SrLi2Ag (Cmcm)

SrLi2Ag was built from SrMg2Pd (Cmcm) by replacing Mg by Li, then replacing Pd by Ag.

Method
r2SCAN: meta-GGA DFT, gave the structure
HSE06: hybrid DFT, relaxed for itself
PBEsol: plane-wave DFT, relaxed for itself
PET-OMat-S: machine-learned potential, relaxed for itself

Computing times, on virtual CPUs of a shared AMD EPYC server
Method | k-points | One run
r2SCAN | 10×10×5 | 1.8 min on 1 CPU
PBEsol | 10×10×5 | 57 s on 1 CPU
r2SCAN (second run) | 10×10×5 | 58 s on 1 CPU
HSE06 | 8×8×4 | 68 s on 6 CPUs
PET-OMat-S | n/a | under 1 s on 1 CPU
One run is the wall time to compute the 8-atom cell from scratch, at fixed geometry with those k-points, plus any analysis of its bands, orbitals and charges, which differs between methods.

HSE06 tends to make a metal's bands too wide and its moments too large, so a GGA is often nearer to measurement. The density of states is a broadened average over interpolated bands, and can be 20% or more from the value at the Fermi level itself.

Structure
The crystal is orthorhombic (Cmcm). Its primitive cell in extended XYZ format, in Å:
8
Lattice="2.2121 -5.7138 0 2.2121 5.7138 0 0 0 8.3596" pbc="T T T"
Li 2.212 -1.957 0.505
Li 2.212 1.957 7.854
Li 2.212 1.957 4.685
Li 2.212 -1.957 3.674
Sr 2.212 -5.111 2.09
Sr 2.212 5.111 6.27
Ag 2.212 3.072 2.09
Ag 2.212 -3.072 6.27

Properties
Property | r2SCAN | HSE06 | PBEsol | PET-OMat-S
Formation energy (eV/atom) | −0.144 | −0.141 | −0.144 | −0.175
Volume per atom (Å³) | 26.42 | 26.83 | 25.30 | 26.37
Bulk modulus (GPa) | 21 | 19 | 22 | 21
Density of states at E_F (states/eV per atom) | 0.45 | 0.45 | 0.48 | n/a
Shear modulus (GPa) | 11 | 8 | 11 | 11
Debye temperature from elasticity (K) | 202 | 171 | 201 | 202
Highest phonon at Γ (cm⁻¹) | n/a | 305 | 317 | 309

It has no band gap in r2SCAN. It has none in HSE06 either. With 13×13×6 k-points in place of 10×10×5, r2SCAN gives a density of states at E_F of 0.49 states/eV per atom.

Stability
At 0 K, PBEsol finds no imaginary vibration at the zone centre.